Relaxed structures: Pt8Al

The outermost plane of Pt on both faces of a (100) film of Pt8Al was replaced by Ni, Cu or Pd. The film has 18 atoms in its cell. They relaxed, at the in-plane lattice that an earlier step gave it.

A (100) film of Pt8Al, about 8 Å thick ({110} on the underlying cubic axes), relaxed in PBEsol:
18
Lattice="8.2722 0 0 0 3.8958 0 0 0 19.9618" pbc="T T F"
Pt 2.807 0 6.608
Pt 5.465 0 6.608
Pt 0 0 6.664
Al 4.136 1.948 7.783
Pt 1.385 1.948 7.922
Pt 6.887 1.948 7.922
Pt 2.775 0 9.236
Pt 5.497 0 9.236
Pt 0 0 9.427
Pt 4.136 1.948 10.535
Pt 1.361 1.948 10.726
Pt 6.911 1.948 10.726
Pt 2.751 0 12.04
Pt 5.521 0 12.04
Al 0 0 12.178
Pt 4.136 1.948 13.298
Pt 1.329 1.948 13.353
Pt 6.943 1.948 13.353

A (100) film of Pt8Al, about 8 Å thick ({110} on the underlying cubic axes), with Ni for the outermost Pt, spin-polarized, relaxed in PBEsol:
18
Lattice="8.2722 0 0 0 3.8958 0 0 0 19.7453" pbc="T T F"
Ni 0 0 6.716
Ni 2.844 0 6.728
Ni 5.428 0 6.728
Pt 1.414 1.948 7.663
Pt 6.858 1.948 7.663
Al 4.136 1.948 7.886
Pt 0 0 9.182
Pt 2.771 0 9.159
Pt 5.501 0 9.159
Pt 1.365 1.948 10.586
Pt 4.136 1.948 10.563
Pt 6.907 1.948 10.586
Al 0 0 11.859
Pt 2.722 0 12.083
Pt 5.55 0 12.083
Ni 1.292 1.948 13.017
Ni 4.136 1.948 13.029
Ni 6.98 1.948 13.017

A (100) film of Pt8Al, about 8 Å thick ({110} on the underlying cubic axes), with Cu for the outermost Pt, relaxed in PBEsol:
18
Lattice="8.2722 0 0 0 3.8958 0 0 0 19.7453" pbc="T T F"
Cu 2.699 0 6.64
Cu 5.573 0 6.64
Cu 0 0 6.657
Pt 1.414 1.948 7.703
Pt 6.858 1.948 7.703
Al 4.136 1.948 7.96
Pt 2.777 0 9.142
Pt 5.495 0 9.142
Pt 0 0 9.185
Pt 1.359 1.948 10.603
Pt 4.136 1.948 10.561
Pt 6.913 1.948 10.603
Al 0 0 11.786
Pt 2.722 0 12.043
Pt 5.551 0 12.043
Cu 1.437 1.948 13.105
Cu 4.136 1.948 13.088
Cu 6.835 1.948 13.105

A (100) film of Pt8Al, about 8 Å thick ({110} on the underlying cubic axes), with Pd for the outermost Pt, relaxed in PBEsol:
18
Lattice="8.2722 0 0 0 3.8958 0 0 0 19.7453" pbc="T T F"
Pd 0 0 6.527
Pd 2.798 0 6.482
Pd 5.474 0 6.482
Pt 1.389 1.948 7.816
Al 4.136 1.948 7.772
Pt 6.883 1.948 7.816
Pt 2.776 0 9.117
Pt 5.496 0 9.117
Pt 0 0 9.275
Pt 4.136 1.948 10.47
Pt 1.36 1.948 10.628
Pt 6.912 1.948 10.628
Pt 2.747 0 11.929
Pt 5.525 0 11.929
Al 0 0 11.973
Pd 4.136 1.948 13.218
Pd 1.338 1.948 13.263
Pd 6.934 1.948 13.263
